Relaxed structures from a DFT study of Ni on Pb's site in Pb2ZrTiO6 (R3m)

They can include metastable forms and reference structures, such as a clean host or a free molecule. Learned potentials proposed many of the starting structures, and made any amorphous part.

A periodic cell (NiO36Pb11Ti6Zr6), relaxed in r2SCAN:
60
Lattice="5.7339 -6.621 -4.7477 -2.867 8.2762 -4.7477 5.7339 6.621 4.7477" pbc="T T T"
O 4.156 2.367 -7.747
Ti 2.861 1.681 -6.316
O 3.009 3.297 -5.351
O 5.821 -1.657 -5.295
O 4.371 0.851 -5.344
O 7.072 5.692 -5.298
O 1.373 5.801 -5.271
O 4.269 5.82 -5.322
Pb 5.645 3.298 -4.849
Ni -1.632 7.538 -4.195
Zr 5.661 0.018 -3.906
Zr 2.9 4.998 -3.919
Zr 8.541 4.95 -3.904
O 8.656 6.755 -2.952
O 7.18 -0.923 -2.874
O 5.852 1.73 -2.858
O 4.391 4.015 -2.895
O 1.42 4.067 -2.89
O 4.227 9.007 -2.932
O 4.164 -0.874 -2.837
O 7.148 4.052 -2.792
O 2.896 6.687 -2.817
O 1.483 9.018 -2.825
O 7.085 9.001 -2.632
Pb 5.94 -3.231 -2.519
Pb 8.38 1.714 -2.465
Pb 2.641 1.786 -2.504
Pb 5.72 6.807 -2.477
Pb 0.218 6.52 -2.414
Ti 2.938 -1.69 -1.607
Ti 8.652 -1.617 -1.481
Ti -0.065 3.279 -1.49
Ti 5.68 3.336 -1.497
Ti 2.877 8.328 -1.524
O 4.305 2.421 -0.555
O 1.486 2.605 -0.585
O 4.409 7.538 -0.591
O 2.996 9.97 -0.579
O 2.622 -0.047 -0.525
O 8.487 0.005 -0.546
O 7.126 2.46 -0.53
O 10.022 2.556 -0.507
O 5.732 4.938 -0.537
O 7.292 7.316 -0.532
O 1.547 7.459 -0.479
O 4.215 12.594 -0.495
Pb 8.414 5.085 -0.171
Pb 5.878 0.095 -0.089
Pb 2.711 4.931 -0.084
Pb 5.667 9.965 -0.065
Zr 2.89 1.648 0.825
Zr 8.717 1.659 0.868
Zr 5.649 6.625 0.889
O 7.18 5.659 1.809
O 2.703 3.352 1.894
O 4.183 5.676 1.897
O 5.822 8.386 1.884
O 4.412 10.746 1.872
O 8.445 3.353 2
Pb 5.82 3.462 2.241

A periodic cell (NiO36Pb11Ti6Zr6, atomic moments summing to 1.9 μB), relaxed in r2SCAN:
60
Lattice="5.7339 -6.621 -4.7477 -2.867 8.2762 -4.7477 5.7339 6.621 4.7477" pbc="T T T"
O 4.125 2.504 -7.666
Ti 2.871 1.692 -6.282
O 5.81 -1.644 -5.316
O 4.335 0.831 -5.333
O 2.906 3.279 -5.288
O 7.073 5.695 -5.286
O 1.357 5.787 -5.265
O 4.275 5.769 -5.34
Pb 5.713 3.313 -4.822
Pb 0.005 3.386 -4.802
Ni -1.827 7.657 -4.332
Zr 5.671 0.008 -3.884
Zr 8.569 4.941 -3.903
Zr 2.905 5 -3.914
O 8.672 6.759 -2.95
O 7.202 -0.896 -2.874
O 5.847 1.733 -2.868
O 4.388 4.023 -2.877
O 1.4 4.103 -2.877
O 4.208 9.027 -2.915
O 4.166 -0.857 -2.824
O 7.138 4.061 -2.806
O 2.871 6.691 -2.828
O 1.478 9.034 -2.824
O 7.085 8.986 -2.652
Pb 5.971 -3.309 -2.546
Pb 8.381 1.694 -2.476
Pb 2.68 1.795 -2.503
Pb 5.748 6.818 -2.467
Pb 0.238 6.517 -2.421
Ti 2.945 -1.714 -1.611
Ti 8.66 -1.627 -1.488
Ti -0.048 3.271 -1.494
Ti 5.689 3.335 -1.496
Ti 2.882 8.321 -1.527
O 4.317 2.413 -0.558
O 1.493 2.599 -0.584
O 4.377 7.499 -0.588
O 4.2 12.501 -0.573
O 2.624 -0.048 -0.506
O 8.486 -0.017 -0.534
O 7.142 2.445 -0.548
O 10.048 2.524 -0.507
O 5.738 4.923 -0.523
O 7.266 7.302 -0.542
O 1.502 7.425 -0.531
O 2.922 9.926 -0.546
Pb 8.422 5.097 -0.163
Pb 5.863 0.104 -0.078
Pb 2.739 4.963 -0.067
Zr 2.898 1.651 0.84
Zr 8.718 1.643 0.858
Zr 5.669 6.639 0.893
O 7.191 5.667 1.817
O 2.74 3.385 1.873
O 4.204 5.703 1.92
O 5.835 8.39 1.885
O 4.403 10.725 1.881
O 8.493 3.361 1.96
Pb 5.85 3.451 2.24

A periodic cell (NiO36Pb11Ti6Zr6, charge +2), relaxed in r2SCAN:
60
Lattice="5.7339 -6.621 -4.7477 -2.867 8.2762 -4.7477 5.7339 6.621 4.7477" pbc="T T T"
O 4.217 2.323 -7.718
O 3.052 0.079 -7.64
Ti 2.842 1.668 -6.288
O 5.722 -1.585 -5.405
O 4.407 0.879 -5.377
O 1.464 5.763 -5.425
O 2.937 3.251 -5.278
O 4.297 5.796 -5.29
O 7.134 5.754 -5.32
Pb 5.604 3.283 -4.857
Zr 2.887 4.985 -3.979
Ni -1.379 7.409 -3.996
Zr 5.655 0.044 -3.875
Zr 8.512 4.928 -3.896
O 7.141 -0.957 -2.883
O 4.137 -0.851 -2.866
O 0.18 1.814 -2.893
O 5.802 1.76 -2.882
O 1.16 4.373 -2.936
O 2.603 6.72 -2.886
O 4.233 8.911 -2.931
O 4.272 4.034 -2.827
O 7.053 4.119 -2.794
O 1.516 9.145 -2.816
O 7.107 8.934 -2.671
Pb 5.932 -3.141 -2.551
Pb 2.743 1.698 -2.46
Pb 8.432 1.769 -2.463
Pb 5.744 6.827 -2.477
Pb 0.375 6.476 -2.306
Ti 2.938 -1.748 -1.647
Ti 2.916 8.39 -1.572
Ti 8.667 -1.587 -1.475
Ti -0.065 3.24 -1.53
Ti 5.68 3.355 -1.495
O 8.492 0.014 -0.557
O 4.324 2.364 -0.568
O 1.513 2.653 -0.632
O 7.287 7.257 -0.561
O 1.468 7.407 -0.589
O 4.343 7.475 -0.6
O 2.961 9.966 -0.588
O 7.151 2.475 -0.55
O 10.062 2.529 -0.473
O 5.69 4.903 -0.464
O 2.717 -0.109 -0.427
O 4.363 12.526 -0.35
Pb 8.424 5.029 -0.187
Pb 5.792 0.126 -0.126
Pb 2.82 5.011 -0.065
Pb 5.641 10.036 -0.084
Zr 2.89 1.7 0.839
Zr 8.727 1.627 0.851
Zr 5.695 6.65 0.899
O 2.779 3.389 1.902
O 4.177 5.734 1.888
O 7.173 5.667 1.877
O 4.242 10.548 1.892
O 8.439 3.323 1.991
Pb 5.704 3.478 2.202

A periodic cell (NiO36Pb11Ti6Zr6, charge +4), relaxed in r2SCAN:
60
Lattice="5.7339 -6.621 -4.7477 -2.867 8.2762 -4.7477 5.7339 6.621 4.7477" pbc="T T T"
Ni 3.314 1.853 -8.742
O 3.077 0.321 -7.801
O 1.867 2.457 -7.833
O 4.338 2.465 -7.392
Ti 2.81 1.643 -6.096
O 7.067 5.654 -5.338
O 4.225 5.809 -5.32
O 5.676 -1.734 -5.169
O 4.19 0.741 -5.22
O 2.763 3.296 -5.241
O 1.305 5.985 -5.105
Pb 5.707 3.409 -4.776
Zr 8.543 5.068 -4.05
Zr 5.713 -0.06 -3.858
Zr 2.73 4.957 -3.857
O 5.701 1.792 -2.916
O 4.38 4.083 -2.92
O 3.128 -3.266 -2.848
O 7.242 -0.828 -2.799
O 7.171 4.114 -2.796
O -1.341 4.386 -2.827
O 3.02 6.721 -2.843
O 1.642 9.035 -2.809
Pb 3.141 1.788 -2.689
O 4.197 -0.651 -2.563
Pb 8.537 1.704 -2.633
O 4.543 9.052 -2.627
Pb 5.928 -3.307 -2.516
O 1.479 4.066 -2.53
Pb 5.518 6.606 -2.524
Pb -0.009 6.612 -2.426
Ti -0.222 3.435 -1.76
Ti 2.91 -1.845 -1.726
Ti 8.61 -1.62 -1.541
Ti 5.798 3.341 -1.508
Ti 2.859 8.275 -1.48
O 9.946 2.564 -0.679
O 4.285 12.29 -0.711
O 4.203 2.408 -0.642
O 7.104 7.422 -0.611
O 8.5 -0.059 -0.509
O 7.145 2.506 -0.467
O 5.658 4.905 -0.533
O 4.255 7.308 -0.504
O 1.466 7.386 -0.539
O 1.252 1.463 -0.388
Pb 5.486 9.902 -0.423
O 2.01 0.194 -0.336
Pb 8.549 4.888 -0.272
O 2.999 9.811 -0.347
Pb 5.88 -0.213 -0.214
Pb 2.892 5.134 -0.187
Zr 8.693 1.58 0.726
Zr 3.137 1.737 0.948
Zr 5.738 6.695 0.916
O 2.721 3.41 1.845
O 7.241 5.581 1.783
O 5.575 8.498 1.782
O 4.265 5.669 1.932
Pb 5.773 3.598 2.109

A periodic cell (NiO36Pb11Ti6Zr6, charge -2), relaxed in r2SCAN:
60
Lattice="5.7339 -6.621 -4.7477 -2.867 8.2762 -4.7477 5.7339 6.621 4.7477" pbc="T T T"
O 4.409 2.176 -7.462
Ti 2.909 1.654 -6.308
O 5.757 -1.753 -5.296
O 2.976 3.236 -5.258
O 7.082 5.604 -5.324
O 1.328 5.654 -5.254
O 4.314 5.807 -5.277
O 4.193 0.644 -5.221
Pb 5.707 3.429 -4.863
Ni 5.864 -5.26 -3.95
Zr 5.739 -0.003 -3.932
Zr 2.842 4.908 -3.872
Zr 8.6 5.062 -3.918
O 4.276 -0.99 -2.867
O 7.248 -0.909 -2.873
O 7.194 3.888 -2.886
O 4.465 4.163 -2.895
O 2.743 6.675 -2.872
O 4.359 8.901 -2.89
O 7.295 9.025 -2.851
O 1.664 9.178 -2.91
O 5.555 1.688 -2.841
O 1.427 3.923 -2.793
O 8.457 6.575 -2.669
Pb 8.507 1.78 -2.602
Pb 5.801 -3.057 -2.468
Pb 2.968 1.534 -2.521
Pb -0.008 6.466 -2.473
Pb 5.788 6.72 -2.438
Ti 2.836 -1.689 -1.517
Ti 8.656 -1.626 -1.52
Ti -0.075 3.163 -1.476
Ti 5.706 3.294 -1.5
Ti 2.885 8.234 -1.532
O 9.6 2.769 -0.824
O 3.058 -0.03 -0.6
O 8.615 -0.023 -0.612
O 4.156 2.607 -0.599
O 5.811 4.928 -0.552
O 4.224 7.305 -0.558
O 1.382 7.491 -0.577
O 2.993 9.87 -0.578
O 4.266 12.431 -0.591
O 1.235 2.235 -0.476
O 6.966 2.308 -0.516
O 7.064 7.523 -0.506
Pb 8.612 5.032 -0.157
Pb 5.852 -0.001 -0.057
Pb 2.911 4.878 -0.063
Pb 5.727 9.942 -0.071
Zr 2.858 1.54 0.846
Zr 8.741 1.657 0.774
Zr 5.738 6.6 0.901
O 2.735 3.319 1.836
O 4.247 5.548 1.842
O 4.474 10.853 1.775
O 8.509 3.362 1.856
O 7.297 5.83 1.905
O 5.487 8.358 1.884
Pb 5.769 3.219 2.258

A periodic cell (NiO36Pb11Ti6Zr6, charge -1, atomic moments summing to 1 μB), relaxed in r2SCAN:
60
Lattice="5.7339 -6.621 -4.7477 -2.867 8.2762 -4.7477 5.7339 6.621 4.7477" pbc="T T T"
O 4.123 2.475 -7.627
Ti 2.903 1.671 -6.273
O 5.803 -1.675 -5.288
O 4.318 0.84 -5.309
O 2.869 3.303 -5.291
O 7.055 5.681 -5.281
O 1.358 5.792 -5.264
O 4.255 5.788 -5.339
Pb 0.066 3.34 -4.818
Pb 5.809 3.348 -4.82
Ni -1.604 7.527 -4.189
Zr 5.683 0.006 -3.898
Zr 2.945 4.968 -3.894
Zr 8.615 4.999 -3.895
O 4.179 -0.895 -2.861
O 7.194 -0.909 -2.872
O 7.164 4.009 -2.866
O 1.388 4.121 -2.884
O 4.425 4.054 -2.871
O 2.857 6.719 -2.862
O 8.541 6.724 -2.854
O 4.168 9.091 -2.922
O 5.828 1.719 -2.842
O 1.447 9.015 -2.834
O 7.052 9.009 -2.634
Pb 5.929 -3.3 -2.501
Pb 2.635 1.652 -2.489
Pb 8.383 1.759 -2.487
Pb 0.275 6.536 -2.455
Pb 5.879 6.799 -2.46
Ti 2.924 -1.684 -1.573
Ti 8.653 -1.624 -1.492
Ti -0.051 3.284 -1.493
Ti 5.67 3.321 -1.487
Ti 2.91 8.308 -1.509
O 2.742 0.006 -0.597
O 7.146 2.464 -0.559
O 1.482 2.587 -0.59
O 4.378 7.519 -0.585
O 2.889 9.95 -0.582
O 4.24 12.469 -0.573
O 8.472 -0.029 -0.516
O 4.318 2.476 -0.51
O 10.025 2.528 -0.529
O 5.779 4.943 -0.536
O 7.243 7.354 -0.501
O 1.518 7.463 -0.492
Pb 5.851 0.06 -0.076
Pb 2.723 4.892 -0.06
Pb 8.459 5.046 -0.119
Zr 2.85 1.61 0.84
Zr 8.711 1.643 0.85
Zr 5.654 6.611 0.886
O 7.21 5.724 1.832
O 2.71 3.373 1.868
O 8.464 3.389 1.904
O 4.181 5.686 1.908
O 5.855 8.384 1.873
O 4.405 10.71 1.869
Pb 5.858 3.338 2.247

A periodic cell (NiO36Pb11Ti6Zr6, charge +1, atomic moments summing to 1 μB), relaxed in r2SCAN:
60
Lattice="5.7339 -6.621 -4.7477 -2.867 8.2762 -4.7477 5.7339 6.621 4.7477" pbc="T T T"
O 4.147 2.365 -7.766
Ti 2.857 1.698 -6.285
O 5.847 -1.649 -5.31
O 4.339 0.817 -5.348
O 3 3.291 -5.342
O 7.059 5.678 -5.272
O 4.26 5.827 -5.32
O 1.349 5.788 -5.25
Pb 5.672 3.294 -4.832
Ni -1.693 7.567 -4.23
Zr 5.663 0.019 -3.895
Zr 8.553 4.886 -3.914
Zr 2.905 5.008 -3.922
O 8.699 6.781 -3.019
O 7.198 -0.916 -2.877
O 5.855 1.727 -2.862
O 1.428 4.05 -2.893
O 4.387 4.007 -2.882
O 4.234 8.961 -2.922
O 4.187 -0.894 -2.808
O 7.146 4.064 -2.771
O 2.866 6.657 -2.782
O 1.493 9.028 -2.823
O 7.099 8.977 -2.645
Pb 5.959 -3.203 -2.547
Pb 8.389 1.67 -2.459
Pb 2.676 1.862 -2.517
Pb 5.701 6.82 -2.476
Pb 0.292 6.506 -2.403
Ti 2.949 -1.743 -1.64
Ti 8.664 -1.627 -1.469
Ti -0.049 3.268 -1.475
Ti 5.698 3.334 -1.493
Ti 2.89 8.324 -1.535
O 4.317 2.388 -0.56
O 1.504 2.595 -0.578
O 4.385 7.495 -0.573
O 2.987 9.952 -0.566
O 2.56 -0.086 -0.458
O 8.507 0.001 -0.543
O 7.133 2.432 -0.523
O 10.045 2.552 -0.475
O 5.742 4.91 -0.508
O 7.285 7.297 -0.549
O 1.521 7.44 -0.505
O 4.173 12.613 -0.503
Pb 8.405 5.102 -0.192
Pb 5.886 0.117 -0.103
Pb 2.732 5 -0.084
Pb 5.716 9.974 -0.043
Zr 2.917 1.683 0.839
Zr 8.728 1.638 0.868
Zr 5.672 6.638 0.905
O 7.205 5.65 1.81
O 2.72 3.346 1.927
O 4.214 5.666 1.918
O 5.813 8.384 1.898
O 4.41 10.742 1.888
O 8.444 3.316 2.041
Pb 5.8 3.498 2.22

A periodic cell (NiO36Pb11Ti6Zr6, charge +3, atomic moments summing to 0.9 μB), relaxed in r2SCAN:
60
Lattice="5.7339 -6.621 -4.7477 -2.867 8.2762 -4.7477 5.7339 6.621 4.7477" pbc="T T T"
O 4.054 2.37 -7.822
O 3.065 0.08 -7.708
Ti 2.788 1.715 -6.301
O 4.539 0.892 -5.516
O 1.52 5.912 -5.39
O 5.575 -1.626 -5.329
O 4.364 5.659 -5.299
O 7.153 5.817 -5.276
O 2.819 3.205 -5.198
Pb 5.653 3.348 -4.874
Pb -0.02 3.421 -4.833
Ni -1.596 7.462 -4.156
Zr 8.523 4.838 -3.936
Zr 2.92 5.056 -3.928
Zr 5.73 0.022 -3.829
O 4.109 -0.78 -2.88
O 5.843 1.753 -2.86
O 0.304 1.911 -2.945
O 1.075 4.703 -2.892
O 4.033 9.234 -2.923
O 7.117 -1.038 -2.829
O 4.168 3.927 -2.77
O 6.952 4.218 -2.824
O 3.121 6.725 -2.839
O 1.196 8.606 -2.833
O 7.028 8.905 -2.609
Pb 5.935 -3.144 -2.529
Pb 2.861 1.771 -2.525
Pb 5.774 6.611 -2.481
Pb 8.535 1.689 -2.448
Pb 0.304 6.642 -2.209
Ti 2.957 -1.737 -1.668
Ti 3.021 8.3 -1.553
Ti 8.715 -1.617 -1.474
Ti -0.077 3.279 -1.481
Ti 5.718 3.32 -1.465
O 7.199 2.577 -0.553
O 1.556 2.708 -0.642
O 4.452 7.639 -0.559
O 2.733 9.91 -0.595
O 2.511 -0.108 -0.488
O 8.4 -0.018 -0.497
O 4.391 2.266 -0.474
O 10.094 2.425 -0.487
O 5.581 4.943 -0.494
O 1.608 7.218 -0.531
O 7.374 7.201 -0.544
O 4.326 12.488 -0.394
Pb 8.556 5.022 -0.213
Pb 5.82 0.066 -0.137
Pb 2.909 5.003 -0.099
Zr 2.81 1.698 0.803
Zr 8.706 1.592 0.864
Zr 5.767 6.676 0.927
O 2.896 3.318 1.944
O 7.158 5.599 1.866
O 4.154 5.857 1.909
O 4.195 10.489 1.916
O 8.537 3.336 1.995
Pb 5.85 3.435 2.164

A periodic cell (NiO36Pb11Ti6Zr6), relaxed in r2SCAN:
60
Lattice="5.7339 -6.621 -4.7477 -2.867 8.2762 -4.7477 5.7339 6.621 4.7477" pbc="T T T"
O 4.334 2.343 -7.641
Ti 2.813 1.622 -6.248
O 4.297 0.821 -5.359
O 5.554 -1.661 -5.267
O 2.959 3.324 -5.328
O 1.493 5.849 -5.308
O 4.369 5.757 -5.307
O 7.198 5.79 -5.349
Pb 5.498 3.346 -4.874
Pb 2.933 -1.568 -4.835
Pb 3.02 8.154 -4.756
Zr 5.815 -0.02 -3.982
Zr 8.506 4.992 -3.898
Zr 2.762 4.881 -3.846
O 3.06 -3.162 -2.867
O 7.246 -0.911 -2.859
O 7.086 3.976 -2.852
O 4.435 4.21 -2.906
O 8.617 6.717 -2.857
O 1.579 9.031 -2.919
O 7.344 9.144 -2.883
O 4.171 -0.664 -2.843
O 5.515 1.7 -2.841
O 1.253 4.136 -2.796
O 2.985 6.668 -2.848
O 4.325 9.015 -2.788
Pb 5.671 -3.353 -2.458
Pb 8.733 1.835 -2.486
Pb 5.485 6.61 -2.485
Pb -0.16 6.712 -2.53
Ni 4.113 0.929 -1.846
Ti 2.817 -1.701 -1.525
Ti 8.581 -1.615 -1.518
Ti 0.064 3.294 -1.477
Ti 5.754 3.346 -1.536
Ti 2.832 8.337 -1.525
O 2.923 0.053 -0.682
O 4.258 2.407 -0.698
O 9.983 2.454 -0.587
O 1.434 7.457 -0.569
O 2.927 9.927 -0.556
O 8.622 -0.041 -0.494
O 7.12 2.484 -0.515
O 5.611 4.914 -0.517
O 4.282 7.426 -0.527
O 7.194 7.426 -0.53
O 4.392 12.415 -0.462
O 1.28 2.525 -0.363
Pb 11.426 0.096 -0.062
Pb 2.981 5.033 -0.074
Pb 5.56 9.945 -0.039
Zr 2.868 1.665 0.777
Zr 8.594 1.699 0.86
Zr 5.806 6.666 0.902
O 3.035 3.386 1.829
O 7.18 5.58 1.896
O 4.248 5.74 1.874
O 5.63 8.385 1.917
O 4.265 10.652 1.86
Pb 5.558 3.421 2.207

A periodic cell (NiO36Pb11Ti6Zr6, atomic moments summing to 1.9 μB), relaxed in r2SCAN:
60
Lattice="5.7339 -6.621 -4.7477 -2.867 8.2762 -4.7477 5.7339 6.621 4.7477" pbc="T T T"
O 4.321 2.341 -7.642
Ti 2.827 1.632 -6.247
O 4.318 0.832 -5.359
O 5.592 -1.659 -5.297
O 2.966 3.331 -5.338
O 1.472 5.82 -5.307
O 4.346 5.785 -5.296
O 7.19 5.786 -5.337
Pb 2.957 -1.594 -4.826
Pb 5.54 3.351 -4.845
Pb 3.008 8.15 -4.727
Zr 5.813 -0.038 -3.973
Zr 2.789 4.877 -3.852
Zr 8.518 4.991 -3.887
O 7.249 -0.918 -2.869
O 4.167 -0.761 -2.911
O 4.438 4.191 -2.9
O 2.972 6.676 -2.87
O 1.558 9.02 -2.899
O 7.331 9.122 -2.882
O 2.999 -3.206 -2.84
O 5.53 1.689 -2.826
O 7.097 3.986 -2.85
O 1.284 4.105 -2.805
O 8.617 6.705 -2.837
O 4.294 9.001 -2.83
Pb -0.151 6.74 -2.551
Pb 5.697 -3.314 -2.458
Pb 8.721 1.823 -2.486
Pb 5.511 6.613 -2.492
Ni 3.933 1.03 -1.973
Ti 2.825 -1.719 -1.532
Ti 8.573 -1.622 -1.517
Ti 0.07 3.293 -1.493
Ti 5.755 3.352 -1.511
Ti 2.838 8.328 -1.51
O 2.941 0.043 -0.66
O 4.239 2.527 -0.626
O 9.97 2.481 -0.585
O 5.666 4.965 -0.553
O 1.442 7.449 -0.568
O 2.92 9.924 -0.562
O 8.616 -0.026 -0.52
O 7.117 2.493 -0.512
O 4.29 7.429 -0.54
O 7.201 7.459 -0.516
O 4.373 12.407 -0.483
O 1.276 2.503 -0.371
Pb -0.012 0.105 -0.051
Pb 3.011 5.002 -0.072
Pb 5.562 9.944 -0.032
Zr 2.876 1.681 0.801
Zr 8.598 1.679 0.853
Zr 5.81 6.666 0.901
O 2.969 3.37 1.893
O 7.183 5.603 1.912
O 4.257 5.701 1.862
O 5.627 8.37 1.931
O 4.284 10.652 1.855
Pb 5.583 3.437 2.219

A periodic cell (NiO36Pb11Ti6Zr6, charge +2), relaxed in r2SCAN:
60
Lattice="5.7339 -6.621 -4.7477 -2.867 8.2762 -4.7477 5.7339 6.621 4.7477" pbc="T T T"
O 4.098 2.53 -7.626
Ti 2.881 1.629 -6.254
O 2.614 3.348 -5.372
O 5.737 -1.694 -5.302
O 4.295 0.898 -5.288
O 7.217 5.908 -5.303
O 1.461 6.029 -5.268
O 4.364 5.679 -5.209
Pb 2.864 -1.497 -4.891
Pb 5.943 3.138 -4.914
Pb 0.083 3.335 -4.918
Pb 2.867 8.138 -4.8
Zr 5.718 -0.019 -3.891
Zr 8.62 4.998 -3.904
Zr 2.874 4.829 -3.837
O 1.127 4.315 -3.001
O 4.152 -0.803 -2.898
O 5.965 1.757 -2.904
O 6.858 4.279 -2.929
O 1.426 8.885 -2.869
O 7.119 8.909 -2.876
O 7.209 -0.913 -2.807
O 0.204 1.783 -2.842
O 2.965 6.61 -2.813
O 8.62 6.694 -2.827
O 4.165 9.119 -2.848
O 3.028 -3.253 -2.724
O 3.862 3.479 -2.599
Pb 5.65 -3.299 -2.464
Pb 8.523 1.454 -2.543
Pb 0.149 6.539 -2.519
Pb 5.824 6.734 -2.527
Ni 3.15 1.962 -1.738
Ti 2.882 -1.642 -1.612
Ti -0.1 3.322 -1.626
Ti 5.856 3.361 -1.569
Ti 8.557 -1.698 -1.478
Ti 2.927 8.278 -1.512
O 2.737 0.375 -0.844
O 1.869 2.739 -0.734
O 8.489 0.012 -0.551
O 7.237 2.657 -0.55
O 5.529 4.914 -0.589
O 7.21 7.305 -0.578
O 1.473 7.404 -0.554
O 4.442 2.218 -0.543
O 10.259 2.361 -0.454
O 4.334 7.56 -0.507
O 2.682 9.924 -0.53
O 4.361 12.456 -0.492
Pb 2.907 5.043 -0.094
Zr 8.585 1.68 0.853
Zr 5.772 6.679 0.887
Zr 2.844 1.629 0.995
O 7.159 5.514 1.819
O 2.98 3.409 1.911
O 4.217 5.848 1.921
O 4.219 10.594 2.007
Pb 5.703 3.486 2.239
Pb 5.641 6.629 4.633

A periodic cell (NiO36Pb11Ti6Zr6, charge +2, atomic moments summing to 1.8 μB), relaxed in r2SCAN:
60
Lattice="5.7339 -6.621 -4.7477 -2.867 8.2762 -4.7477 5.7339 6.621 4.7477" pbc="T T T"
O 4.104 2.534 -7.635
Ti 2.889 1.642 -6.256
O 2.602 3.343 -5.365
O 5.667 -1.654 -5.314
O 4.309 0.922 -5.289
O 7.228 5.916 -5.326
O 1.454 6.012 -5.261
O 4.381 5.662 -5.211
Pb 2.91 -1.524 -4.877
Pb 5.946 3.174 -4.928
Pb 0.063 3.34 -4.905
Pb 2.855 8.172 -4.813
Zr 5.712 -0.01 -3.898
Zr 8.619 4.984 -3.889
Zr 2.87 4.837 -3.843
O 1.123 4.315 -2.989
O 7.221 -0.958 -2.855
O 4.174 -0.831 -2.89
O 5.997 1.767 -2.915
O 6.836 4.301 -2.93
O 1.411 8.848 -2.862
O 7.122 8.927 -2.879
O 4.146 9.127 -2.863
O 0.12 1.79 -2.848
O 2.965 6.604 -2.81
O 8.596 6.713 -2.847
O 3.017 -3.248 -2.74
O 3.852 3.503 -2.574
Pb 5.605 -3.304 -2.473
Pb 8.582 1.498 -2.536
Pb 0.133 6.536 -2.511
Pb 5.834 6.709 -2.532
Ni 3.171 1.985 -1.748
Ti 2.871 -1.594 -1.573
Ti -0.079 3.333 -1.587
Ti 8.553 -1.709 -1.465
Ti 5.847 3.333 -1.544
Ti 2.94 8.252 -1.525
O 2.763 0.337 -0.831
O 1.784 2.783 -0.717
O 8.503 0.008 -0.582
O 7.285 2.693 -0.573
O 5.474 4.916 -0.582
O 7.216 7.304 -0.583
O 4.517 2.216 -0.5
O 1.509 7.345 -0.546
O 4.349 7.562 -0.523
O 2.666 9.903 -0.518
O 4.358 12.451 -0.491
O 10.247 2.384 -0.435
Pb 11.371 0.003 -0.092
Pb 2.913 4.962 -0.018
Zr 8.577 1.69 0.856
Zr 5.797 6.692 0.87
Zr 2.858 1.609 0.961
O 7.155 5.525 1.826
O 3.021 3.404 1.879
O 4.181 5.837 1.851
O 4.206 10.6 2.007
Pb 5.738 3.463 2.248

A periodic cell (NiO36Pb11Ti6Zr6, charge -2), relaxed in r2SCAN:
60
Lattice="5.7339 -6.621 -4.7477 -2.867 8.2762 -4.7477 5.7339 6.621 4.7477" pbc="T T T"
O 4.324 2.293 -7.644
Ti 2.839 1.647 -6.232
O 5.787 -1.618 -5.397
O 4.22 0.739 -5.311
O 2.991 3.324 -5.336
O 7.07 5.74 -5.273
O 1.403 5.814 -5.286
O 4.268 5.88 -5.273
Pb 5.705 3.381 -4.827
Pb 3.077 8.112 -4.838
Zr 5.607 -0.012 -3.851
Zr 2.821 4.888 -3.888
Zr 8.593 5.022 -3.915
O 4.255 -1.378 -3.12
O 7.176 -0.868 -2.883
O 1.326 3.997 -2.876
O 7.138 3.977 -2.902
O 4.468 4.249 -2.896
O 1.53 9.046 -2.869
O 7.351 9.145 -2.905
O 5.531 1.751 -2.806
O 2.782 6.632 -2.793
O 8.491 6.718 -2.835
O 4.285 8.928 -2.821
Pb 5.866 -3.317 -2.548
Pb 8.713 1.777 -2.488
Pb 5.62 6.562 -2.459
Pb 0.017 6.723 -2.452
Ti 2.969 -1.566 -1.614
Ni 4.187 1.114 -1.623
Ti 8.637 -1.668 -1.541
Ti 0.079 3.32 -1.511
Ti 5.695 3.316 -1.512
Ti 2.822 8.294 -1.513
O 2.893 0.075 -0.66
O 8.596 0.014 -0.601
O 9.898 2.63 -0.563
O 5.809 5.053 -0.612
O 7.078 7.612 -0.55
O 2.959 9.936 -0.576
O 7.084 2.501 -0.507
O 4.202 7.371 -0.52
O 1.346 7.542 -0.516
O 4.261 12.534 -0.539
O 1.232 2.465 -0.365
O 4.223 2.779 -0.439
Pb 8.613 4.824 -0.226
Pb 2.86 5.086 -0.071
Pb 5.665 9.963 -0.073
Pb 0.139 0.045 -0.047
Zr 2.936 1.692 0.809
Zr 8.631 1.614 0.87
Zr 5.795 6.649 0.867
O 7.241 5.682 1.844
O 4.232 5.667 1.852
O 5.524 8.36 1.922
O 4.339 10.732 1.858
O 8.367 3.275 1.973
O 2.703 3.372 1.958
Pb 5.96 3.404 2.246

A periodic cell (NiO36Pb11Ti6Zr6, charge -1, atomic moments summing to 1 μB), relaxed in r2SCAN:
60
Lattice="5.7339 -6.621 -4.7477 -2.867 8.2762 -4.7477 5.7339 6.621 4.7477" pbc="T T T"
O 4.311 2.387 -7.627
O 1.619 2.529 -7.631
Ti 2.822 1.632 -6.246
O 4.29 0.808 -5.354
O 5.639 -1.658 -5.286
O 3 3.334 -5.337
O 7.143 5.745 -5.34
O 1.397 5.796 -5.267
O 4.3 5.839 -5.312
Pb 2.904 -1.654 -4.823
Pb 5.605 3.323 -4.822
Pb 3.094 8.155 -4.816
Zr 5.748 -0.001 -3.935
Zr 2.792 4.878 -3.869
Zr 8.532 5.016 -3.897
O 7.242 -0.855 -2.88
O 4.159 -0.828 -2.861
O 5.588 1.76 -2.882
O 4.462 4.243 -2.906
O 2.942 6.659 -2.864
O 8.615 6.739 -2.864
O 1.545 9.019 -2.887
O 7.125 4.001 -2.846
O 1.293 4.081 -2.814
O 4.304 9.005 -2.796
Pb 5.924 -3.391 -2.523
Pb 8.677 1.838 -2.485
Pb 5.499 6.552 -2.482
Pb -0.081 6.751 -2.494
Ni 4.106 0.895 -1.797
Ti 2.894 -1.673 -1.517
Ti 8.622 -1.636 -1.529
Ti 0.05 3.313 -1.492
Ti 5.733 3.326 -1.516
Ti 2.838 8.328 -1.528
O 2.777 -0.02 -0.561
O 4.239 2.548 -0.605
O 9.919 2.556 -0.587
O 5.719 4.96 -0.561
O 1.405 7.448 -0.581
O 4.307 12.363 -0.562
O 8.606 -0.016 -0.55
O 7.089 2.455 -0.522
O 4.244 7.358 -0.543
O 7.166 7.494 -0.528
O 2.934 9.88 -0.517
O 1.222 2.457 -0.367
Pb 0.11 0.118 -0.082
Pb 2.929 5.056 -0.075
Pb 5.585 10 -0.046
Zr 2.941 1.672 0.784
Zr 8.64 1.658 0.872
Zr 5.785 6.688 0.874
O 4.248 5.653 1.843
O 2.762 3.378 1.878
O 8.574 3.413 1.874
O 7.141 5.621 1.894
O 5.561 8.376 1.922
O 4.313 10.716 1.851
Pb 5.814 3.512 2.224
